Relaxed structures: HfTa2VC3

One point defect at a time was put into HfTa2VC3: C vacancy (next to 6 Ta); Hf-on-V antisite; Ta vacancy (site 1 of 2). The perfect cell has 28 atoms. Its lattice was held, and the atoms relaxed.

HfTa2VC3 (R3m), relaxed in r2SCAN+SOC:
{"group": "R3m", "cell": {"a": 3.116, "c": 30.308}, "sites": [["C", "3a", 0, 0, 0.0072], ["C", "3a", 0, 0, 0.4983], ["C", "3a", 0, 0, 0.9169], ["Hf", "3a", 0, 0, 0.7874], ["Ta", "3a", 0, 0, 0.2066], ["Ta", "3a", 0, 0, 0.6272], ["V", "3a", 0, 0, 0.3715]]}

A neutral C vacancy (next to 6 Ta) in HfTa2VC3 (R3m), 28-atom cell, relaxed in r2SCAN:
{"group": "R3m", "cell": {"a": 6.235, "c": 30.328}, "sites": [["C", "3a", 0, 0, 0.0029], ["C", "3a", 0, 0, 0.4998], ["C", "9b", 0, 0.5, 0.917], ["C", "9b", 0.0037, 0.5018, 0.0069], ["C", "9b", 0.1674, 0.3348, 0.8318], ["Hf", "3a", 0, 0, 0.7885], ["Hf", "9b", 0.1669, 0.3339, 0.1209], ["Ta", "3a", 0, 0, 0.2084], ["Ta", "3a", 0, 0, 0.6255], ["Ta", "9b", 0.0048, 0.5024, 0.2069], ["Ta", "9b", 0.168, 0.336, 0.961], ["V", "3a", 0, 0, 0.3714], ["V", "9b", 0.1673, 0.3347, 0.7043]]}

A neutral C vacancy (next to 6 Ta) in HfTa2VC3 (R3m), 28-atom cell, relaxed in PBEsol:
{"group": "R3m", "cell": {"a": 6.203, "c": 30.095}, "sites": [["C", "3a", 0, 0, 0.0029], ["C", "3a", 0, 0, 0.4995], ["C", "9b", 0.0001, 0.5001, 0.9172], ["C", "9b", 0.003, 0.5015, 0.0068], ["C", "9b", 0.1671, 0.3341, 0.8317], ["Hf", "3a", 0, 0, 0.7886], ["Hf", "9b", 0.1668, 0.3337, 0.1209], ["Ta", "3a", 0, 0, 0.2084], ["Ta", "3a", 0, 0, 0.6261], ["Ta", "9b", 0.0053, 0.5026, 0.2069], ["Ta", "9b", 0.1683, 0.3366, 0.9612], ["V", "3a", 0, 0, 0.3713], ["V", "9b", 0.1679, 0.3358, 0.7041]]}

A neutral C vacancy (next to 6 Ta) in HfTa2VC3 (R3m), 28-atom cell, relaxed in r2SCAN+SOC:
{"group": "R3m", "cell": {"a": 6.232, "c": 30.308}, "sites": [["C", "3a", 0, 0, 0.5003], ["C", "3a", 0, 0, 0.997], ["C", "9b", 0.0013, 0.5007, 0.5016], ["C", "9b", 0.1667, 0.3334, 0.4164], ["C", "9b", 0.1685, 0.337, 0.3263], ["Hf", "3a", 0, 0, 0.2115], ["Hf", "9b", 0.0005, 0.5002, 0.2123], ["Ta", "3a", 0, 0, 0.3745], ["Ta", "3a", 0, 0, 0.7915], ["Ta", "9b", 0.0027, 0.5013, 0.3724], ["Ta", "9b", 0.169, 0.3381, 0.1265], ["V", "3a", 0, 0, 0.6285], ["V", "9b", 0.0014, 0.5007, 0.629]]}

A neutral Hf-on-V antisite in HfTa2VC3 (R3m), 28-atom cell, relaxed in r2SCAN:
{"group": "R3m", "cell": {"a": 6.235, "c": 30.328}, "sites": [["C", "3a", 0, 0, 0.4167], ["C", "3a", 0, 0, 0.5063], ["C", "3a", 0, 0, 0.9994], ["C", "9b", 0.0013, 0.5007, 0.4166], ["C", "9b", 0.0021, 0.5011, 0.9988], ["C", "9b", 0.1728, 0.3455, 0.8388], ["Hf", "3a", 0, 0, 0.2856], ["Hf", "3a", 0, 0, 0.8765], ["Hf", "9b", 0.0043, 0.5022, 0.2893], ["Ta", "3a", 0, 0, 0.1269], ["Ta", "3a", 0, 0, 0.7076], ["Ta", "9b", 0.0006, 0.5003, 0.7064], ["Ta", "9b", 0.1668, 0.3337, 0.4599], ["V", "9b", 0.1692, 0.3385, 0.2038]]}

A neutral Hf-on-V antisite in HfTa2VC3 (R3m), 28-atom cell, relaxed in PBEsol:
{"group": "R3m", "cell": {"a": 6.203, "c": 30.095}, "sites": [["C", "3a", 0, 0, 0.0064], ["C", "3a", 0, 0, 0.499], ["C", "3a", 0, 0, 0.9169], ["C", "9b", 0.0011, 0.5005, 0.9168], ["C", "9b", 0.0022, 0.5011, 0.4986], ["C", "9b", 0.1722, 0.3445, 0.3386], ["Hf", "3a", 0, 0, 0.3765], ["Hf", "3a", 0, 0, 0.7857], ["Hf", "9b", 0.0046, 0.5023, 0.7893], ["Ta", "3a", 0, 0, 0.2075], ["Ta", "3a", 0, 0, 0.6267], ["Ta", "9b", 0.0004, 0.5002, 0.2066], ["Ta", "9b", 0.1667, 0.3334, 0.96], ["V", "9b", 0.1685, 0.3369, 0.7039]]}

A neutral Hf-on-V antisite in HfTa2VC3 (R3m), 28-atom cell, relaxed in r2SCAN+SOC:
{"group": "R3m", "cell": {"a": 6.232, "c": 30.308}, "sites": [["C", "3a", 0, 0, 0.0006], ["C", "3a", 0, 0, 0.4936], ["C", "3a", 0, 0, 0.5833], ["C", "9b", 0.0121, 0.506, 0.4945], ["C", "9b", 0.1673, 0.3346, 0.9167], ["C", "9b", 0.1677, 0.3354, 0.3346], ["Hf", "3a", 0, 0, 0.1236], ["Hf", "3a", 0, 0, 0.7143], ["Hf", "9b", 0.1687, 0.3374, 0.044], ["Ta", "3a", 0, 0, 0.2924], ["Ta", "3a", 0, 0, 0.8732], ["Ta", "9b", 0.0003, 0.5001, 0.8735], ["Ta", "9b", 0.1669, 0.3339, 0.6268], ["V", "9b", 0.0049, 0.5024, 0.1294]]}

A neutral Ta vacancy (site 1 of 2) in HfTa2VC3 (R3m), 28-atom cell, relaxed in r2SCAN:
{"group": "R3m", "cell": {"a": 6.235, "c": 30.328}, "sites": [["C", "3a", 0, 0, 0.4174], ["C", "3a", 0, 0, 0.5049], ["C", "3a", 0, 0, 0.9989], ["C", "9b", 0.0008, 0.5004, 0.9981], ["C", "9b", 0.0042, 0.5021, 0.4173], ["C", "9b", 0.0129, 0.5064, 0.5089], ["Hf", "3a", 0, 0, 0.2888], ["Hf", "9b", 0.1676, 0.3352, 0.6212], ["Ta", "3a", 0, 0, 0.7042], ["Ta", "9b", 0.0037, 0.5018, 0.7092], ["Ta", "9b", 0.172, 0.3439, 0.4581], ["V", "3a", 0, 0, 0.8728], ["V", "9b", 0.0117, 0.5058, 0.869]]}

A neutral Ta vacancy (site 1 of 2) in HfTa2VC3 (R3m), 28-atom cell, relaxed in PBEsol:
{"group": "R3m", "cell": {"a": 6.203, "c": 30.095}, "sites": [["C", "3a", 0, 0, 0.0051], ["C", "3a", 0, 0, 0.4985], ["C", "3a", 0, 0, 0.9176], ["C", "9b", 0.0003, 0.5001, 0.4981], ["C", "9b", 0.0022, 0.5011, 0.9177], ["C", "9b", 0.0108, 0.5054, 0.0082], ["Hf", "3a", 0, 0, 0.7886], ["Hf", "9b", 0.1673, 0.3346, 0.1211], ["Ta", "3a", 0, 0, 0.2048], ["Ta", "9b", 0.0033, 0.5016, 0.2091], ["Ta", "9b", 0.1709, 0.3417, 0.9585], ["V", "3a", 0, 0, 0.3725], ["V", "9b", 0.011, 0.5055, 0.3692]]}

A neutral Ta vacancy (site 1 of 2) in HfTa2VC3 (R3m), 28-atom cell, relaxed in r2SCAN+SOC:
{"group": "R3m", "cell": {"a": 6.232, "c": 30.308}, "sites": [["C", "3a", 0, 0, 0.0012], ["C", "3a", 0, 0, 0.4951], ["C", "3a", 0, 0, 0.5825], ["C", "9b", 0.167, 0.334, 0.3353], ["C", "9b", 0.1686, 0.3372, 0.916], ["C", "9b", 0.1731, 0.3461, 0.8244], ["Hf", "3a", 0, 0, 0.7112], ["Hf", "9b", 0.0018, 0.5009, 0.7121], ["Ta", "3a", 0, 0, 0.2957], ["Ta", "9b", 0.0105, 0.5052, 0.8753], ["Ta", "9b", 0.1685, 0.3371, 0.6241], ["V", "3a", 0, 0, 0.1272], ["V", "9b", 0.1725, 0.3449, 0.4643]]}
